Computed properties of NiAuAgIn (F-43m)

This crystal was built from PdAuAgIn (F-43m; itself made from Pd2AuIn by substitution) by replacing Pd by Ni.

VASP relaxed the cell in r2SCAN, with PBE PAW potentials (Ni, Ag, In_d, Au), a 500 eV cutoff, Gaussian smearing of 0.1 eV. A copy was also relaxed with PBEsol (GPAW), the machine-learned potential MACE-MPA-0 and BLYP (VASP).

Computing times, on virtual CPUs of a shared Intel Xeon server
Method | k-points | One run
r2SCAN (VASP) | 10×10×10 | not given
r2SCAN (GPAW) | 10×10×10 | 74 s on 6 CPUs
PBEsol (GPAW) | 10×10×10 | 85 s on 2 CPUs
BLYP (VASP) | 10×10×10 | not given
LAK (VASP) | 10×10×10 | not given
MACE-MPA-0 | n/a | under 1 s on 1 CPU
One run is the wall time to compute the 4-atom cell from scratch, at fixed geometry with those k-points, plus any analysis of its bands, orbitals and charges, which differs between methods.

A machine-learned potential finds that this structure, once disturbed, distorts and gains at least 21 meV per atom. The properties listed below are for a state with no moment on Ni. The Fermi velocity is from interpolated bands, which at times puts it 10 to 20% too low. The density of states is a broadened average over interpolated bands, and can be 20% or more from the value at the Fermi level itself.

The crystal is cubic (F-43m). Its primitive cell in extended XYZ format, in Å:
4
Lattice="0 3.2006 3.2006 3.2006 0 3.2006 3.2006 3.2006 0" pbc="T T T"
Ni 1.6 1.6 1.6
Ag 4.801 4.801 4.801
In 0 0 0
Au 3.201 3.201 3.201

Property | Method and value
Formation energy (eV/atom) | r2SCAN gives −0.009, PBEsol gives −0.039, MACE-MPA-0 gives −0.011, BLYP gives 0.040
Volume per atom (Å³) | r2SCAN gives 16.39, PBEsol gives 16.03, MACE-MPA-0 gives 16.86, BLYP gives 18.23
Density of states at E_F (states/eV per atom) | r2SCAN gives 0.42, PBEsol gives 0.43, BLYP gives 0.49
Mean Fermi velocity (10⁵ m/s) | r2SCAN gives 8.8, PBEsol gives 8.4, BLYP gives 7.8

It has no band gap in r2SCAN.

At 0 K, MACE-MPA-0 finds almost no stiffness against one strain.